Relaxed structures: LiLu2Pt

A uniaxial stress strained LiLu2Pt along [001]. Positive strain is tensile. The atoms and the rest of the lattice relaxed, so that the only stress is the imposed one.

LiLu2Pt (Fm-3m), relaxed in PBEsol (VASP):
{"group": "Fm-3m", "cell": {"a": 6.794}, "sites": [["Li", "4a", 0, 0, 0], ["Lu", "8c", 0.25, 0.25, 0.25], ["Pt", "4b", 0, 0, 0.5]]}

LiLu2Pt (Fm-3m), -0.8% uniaxial strain along [001], relaxed in PBEsol (VASP):
{"group": "I4/mmm", "cell": {"a": 4.816, "c": 6.74}, "sites": [["Li", "2a", 0, 0, 0], ["Lu", "4d", 0, 0.5, 0.25], ["Pt", "2b", 0, 0, 0.5]]}

LiLu2Pt (Fm-3m), +0.8% uniaxial strain along [001], relaxed in PBEsol (VASP):
{"group": "I4/mmm", "cell": {"a": 4.792, "c": 6.848}, "sites": [["Li", "2a", 0, 0, 0], ["Lu", "4d", 0, 0.5, 0.25], ["Pt", "2b", 0, 0, 0.5]]}

LiLu2Pt (Fm-3m), +1.6% uniaxial strain along [001], relaxed in PBEsol (VASP):
{"group": "I4/mmm", "cell": {"a": 4.781, "c": 6.903}, "sites": [["Li", "2a", 0, 0, 0], ["Lu", "4d", 0, 0.5, 0.25], ["Pt", "2b", 0, 0, 0.5]]}

LiLu2Pt (Fm-3m), +1.6% uniaxial strain along [001], other dimensions held, relaxed in PBEsol (VASP):
{"group": "I4/mmm", "cell": {"a": 4.804, "c": 6.903}, "sites": [["Li", "2a", 0, 0, 0], ["Lu", "4d", 0, 0.5, 0.25], ["Pt", "2b", 0, 0, 0.5]]}
